Relaxed structures: ZnSiO3

In ZnSiO3, every Si atom was replaced by Ge or Sn. Each began in the structure of ZnSiO3, and the atoms and the lattice relaxed within its symmetry.

ZnGeO3 (Ibam), relaxed in PBE (VASP):
{"group": "Ibam", "cell": {"a": 9.888, "b": 10.079, "c": 5.769}, "sites": [["Ge", "8j", 0.2139, 0.4139, 0.5], ["O", "8f", 0.1587, 0.5, 0.25], ["O", "8j", 0.1098, 0.1119, 0], ["O", "8j", 0.1182, 0.2653, 0.5], ["Zn", "8g", 0, 0.1973, 0.25]]}

ZnGeO3 (Ibam), held on the lattice of ZnSiO3, relaxed in PBE (VASP):
{"group": "Ibam", "cell": {"a": 9.47, "b": 11.012, "c": 5.532}, "sites": [["Ge", "8j", 0.2136, 0.4157, 0.5], ["O", "8f", 0.1561, 0.5, 0.25], ["O", "8j", 0.1038, 0.1119, 0], ["O", "8j", 0.1194, 0.2772, 0.5], ["Zn", "8g", 0, 0.2037, 0.25]]}
